Relaxed structures: BaBiO3

In BaBiO3, a fraction x of the Bi atoms was replaced by Sb. Every composition used one cell of 10 atoms with 2 of these sites, and the atoms and the lattice relaxed.

Ba2BiSbO6 (R-3), relaxed in HSE06 (VASP):
{"group": "R-3", "cell": {"a": 6.068, "c": 14.705}, "sites": [["Ba", "6c", 0, 0, 0.2488], ["Bi", "3b", 0, 0, 0.5], ["O", "18f", 0.0271, 0.4656, 0.7448], ["Sb", "3a", 0, 0, 0]]}

Ba2BiSbO6 (R-3), relaxed in rMS-RPBEl (VASP):
{"group": "R-3", "cell": {"a": 6.138, "c": 14.869}, "sites": [["Ba", "6c", 0, 0, 0.2487], ["Bi", "3b", 0, 0, 0.5], ["O", "18f", 0.0269, 0.4627, 0.745], ["Sb", "3a", 0, 0, 0]]}

Ba2BiSbO6 (R-3), relaxed in vdW-DF-C09 (SIESTA):
{"group": "R-3", "cell": {"a": 6.137, "c": 14.626}, "sites": [["Ba", "6c", 0, 0, 0.2481], ["Bi", "3b", 0, 0, 0.5], ["O", "18f", 0.0265, 0.4514, 0.7468], ["Sb", "3a", 0, 0, 0]]}

BaSbO3 (R-3), relaxed in PBEsol (VASP):
{"group": "R-3", "cell": {"a": 5.988, "c": 14.551}, "sites": [["Ba", "6c", 0, 0, 0.2496], ["O", "18f", 0.0175, 0.4698, 0.7466], ["Sb", "3a", 0, 0, 0], ["Sb", "3b", 0, 0, 0.5]]}

BaSbO3 (R-3), relaxed in r2SCAN (VASP):
{"group": "R-3", "cell": {"a": 5.999, "c": 14.643}, "sites": [["Ba", "6c", 0, 0, 0.2498], ["O", "18f", 0.0182, 0.4838, 0.7458], ["Sb", "3a", 0, 0, 0], ["Sb", "3b", 0, 0, 0.5]]}

BaSbO3 (R-3), relaxed in rMS-RPBEl (VASP):
{"group": "R-3", "cell": {"a": 6.058, "c": 14.774}, "sites": [["Ba", "6c", 0, 0, 0.2497], ["O", "18f", 0.0178, 0.4763, 0.7461], ["Sb", "3a", 0, 0, 0], ["Sb", "3b", 0, 0, 0.5]]}

BaSbO3 (R-3), relaxed in vdW-DF-C09 (SIESTA):
{"group": "R-3", "cell": {"a": 6.054, "c": 14.592}, "sites": [["Ba", "6c", 0, 0, 0.2494], ["O", "18f", 0.0168, 0.4604, 0.7475], ["Sb", "3a", 0, 0, 0], ["Sb", "3b", 0, 0, 0.5]]}
